Crystal record: Sr5Te2S2Se (C2/m)

Sr5Te2S2Se was modelled from Sr5S4Se (C2/m) by replacing 50% of the S by Te in an ordered pattern.

Our DFT code relaxed the cell in PBEsol, with our DFT code's soft PAW datasets, plane waves to 420 eV, Gaussian smearing of 0.02 eV. That geometry also served for the hybrid HSE06 (our DFT code) and rMGGAC (VASP). A copy was also relaxed with the machine-learned potential SevenNet-0.

Computing times, on virtual CPUs of a shared AMD EPYC server
Method | k-points | One run
PBEsol (our DFT code) | 6×6×6 | 94 s on 1 CPU
rMGGAC (VASP) | 6×6×6 | not given
r2SCAN (our DFT code) | 6×6×6 | 1.8 min on 1 CPU
sX-LDA (VASP) | 4×4×4 | not given
HSE06 (our DFT code) | 4×4×4 | 41 s on 4 CPUs
SevenNet-0 | n/a | under 1 s on 1 CPU
One run is the wall time to compute the 10-atom cell from scratch, at fixed geometry with those k-points, plus any analysis of its bands, orbitals and charges, which differs between methods.

Spin-orbit coupling is left out of the properties listed below, though the crystal holds Te. The formation energy's elemental references include the S8 molecule. rMGGAC is the meta-GGA MGGAC with a revised correlation, which also depends on the kinetic energy density.

data_Sr5Te2S2Se
_symmetry_space_group_name_H-M 'C2/m'
_symmetry_Int_Tables_number 12
_cell_length_a 14.731
_cell_length_b 4.423
_cell_length_c 10.877
_cell_angle_alpha 90
_cell_angle_beta 119.49
_cell_angle_gamma 90
loop_
_atom_site_label
_atom_site_fract_x
_atom_site_fract_y
_atom_site_fract_z
Te1 0.2048 0 0.3009
S1 0.3996 0 0.0954
Se1 0 0 0.5
Sr1 0 0 0
Sr2 0.8059 0 0.1857
Sr3 0.5866 0 0.3902

Property | Method and value
Band gap (eV) | PBEsol gives 1.59, HSE06 gives 2.46, rMGGAC gives 2.41
Formation energy (eV/atom) | PBEsol gives −1.960, SevenNet-0 gives −1.944
Volume per atom (Å³) | PBEsol gives 30.85, SevenNet-0 gives 32.61
Mean static permittivity | PBEsol gives 12.4
Bulk modulus (GPa) | PBEsol gives 43, SevenNet-0 gives 38
Harmonic-mean hole mass (m_e) | PBEsol gives 0.41
Mean electronic permittivity | PBEsol gives 5.62

In PBEsol the gap is indirect; the valence edge is mainly Te p; the conduction edge is mainly Sr d.

At 0 K, PBEsol finds no imaginary vibration at the zone centre. Its PBEsol energy of mixing from Sr5S4Se and Sr5Te4Se in the C2/m structure is +30 meV/atom.